Relaxed structures: CoNiSi4

Films of CoNiSi4 with (100) faces were cut to different thicknesses. Each has the bulk's composition, and bare surfaces. Indices refer to the conventional cell of the ordered crystal (P4/nmm). On the cubic axes of the simpler crystal in which Co and Ni aren't told apart, (100) is of the type {110}. The in-plane lattice was held at the bulk's, and all atoms relaxed.

The (100) surface of CoNiSi4 (P4/nmm), 5.6 Å film, relaxed in PBEsol (VASP):
18
Lattice="3.7624 0 0 0 10.7358 0 0 0 16.7624" pbc="T T F"
Si 1.881 0.016 6.459
Si 1.881 2.68 6.512
Co 0 4.014 6.526
Si 1.881 8.05 6.514
Ni 0 9.406 6.521
Si 1.881 5.358 6.56
Ni 1.881 1.322 8.381
Si 0 2.726 8.381
Si 0 5.358 8.381
Co 1.881 6.726 8.381
Si 0 8.033 8.381
Si 0 10.721 8.381
Co 0 4.014 10.237
Si 1.881 5.358 10.203
Si 1.881 8.05 10.249
Ni 0 9.406 10.241
Si 1.881 0.016 10.303
Si 1.881 2.68 10.25

The (100) surface of CoNiSi4 (P4/nmm), 7.5 Å film, relaxed in PBEsol (VASP):
24
Lattice="3.7624 0 0 0 10.7358 0 0 0 18.6435" pbc="T T F"
Ni 0 9.4 6.427
Si 1.881 0.104 6.453
Si 1.881 2.635 6.505
Co 0 4.021 6.479
Si 1.881 5.417 6.529
Si 1.881 7.959 6.467
Si 0 2.739 8.327
Si 0 8.035 8.311
Si 0 10.717 8.285
Si 0 5.355 8.354
Co 1.881 6.735 8.433
Ni 1.881 1.324 8.47
Co 0 4.001 10.211
Ni 0 9.412 10.173
Si 1.881 2.701 10.332
Si 1.881 5.381 10.289
Si 1.881 7.997 10.316
Si 1.881 0.019 10.359
Si 0 5.319 12.115
Si 0 8.101 12.139
Ni 1.881 1.336 12.216
Si 0 2.777 12.176
Co 1.881 6.715 12.165
Si 0 10.631 12.191
